PdPt3Ag4 (C222)

This crystal was built from PdAg (I41/amd) by replacing 75% of the Pd by Pt in an ordered pattern.

r2SCAN: meta-GGA DFT, gave the structure
HISS: hybrid DFT, relaxed for itself
PBEsol: plane-wave DFT, relaxed for itself
PET-MAD-S 1.6: machine-learned potential, relaxed for itself

Computing times, on virtual CPUs of a shared AMD EPYC server
Method | k-points | One run
r2SCAN | 8×8×7 | 2.8 min on 1 CPU
PBEsol | 8×8×7 | 81 s on 1 CPU
HISS | 7×7×6 | 65 s on 8 CPUs
PET-MAD-S 1.6 | n/a | under 1 s on 1 CPU
One run is the wall time to compute the 8-atom cell from scratch, at fixed geometry with those k-points, plus any analysis of its bands, orbitals and charges, which differs between methods.

HISS tends to make a metal's bands too wide and its moments too large, so a GGA is often nearer to measurement. HISS is a doubly range-separated hybrid on PBE, with exact exchange only at middle range. The density of states is a broadened average over interpolated bands, and can be 20% or more from the value at the Fermi level itself.

The crystal is orthorhombic (C222). Its primitive cell in extended XYZ format, in Å:
8
Lattice="2.0244 2.0244 -3.9297 2.0244 2.0244 3.9297 4.0481 -4.0481 0" pbc="T T T"
Pt 1.99 0.034 1.965
Pt 4.082 -2.058 -1.965
Pt 2.024 2.024 0
Pd 2.024 -2.024 0
Ag 0 0 0
Ag 4.048 0 0
Ag 4.022 -1.998 1.965
Ag 2.05 -0.026 -1.965

At 0 K, r2SCAN finds no imaginary vibration at the zone centre. Its r2SCAN energy of mixing from PdAg and PtAg in the I41/amd structure is −5 meV/atom.

Property | r2SCAN | HISS | PBEsol | PET-MAD-S 1.6
Formation energy (eV/atom) | 0.007 | n/a | 0.041 | 0.036
Volume per atom (Å³) | 16.10 | 16.17 | 15.66 | 16.16
Bulk modulus (GPa) | n/a | n/a | 184 | 147
Density of states within 0.4 eV of E_F (states/eV per atom) | 0.71 | 0.37 | 0.81 | n/a
Shear modulus (GPa) | n/a | n/a | 56 | 39
Debye temperature from elasticity (K) | n/a | n/a | 259 | 219

It has no band gap in r2SCAN. It has none in HISS either.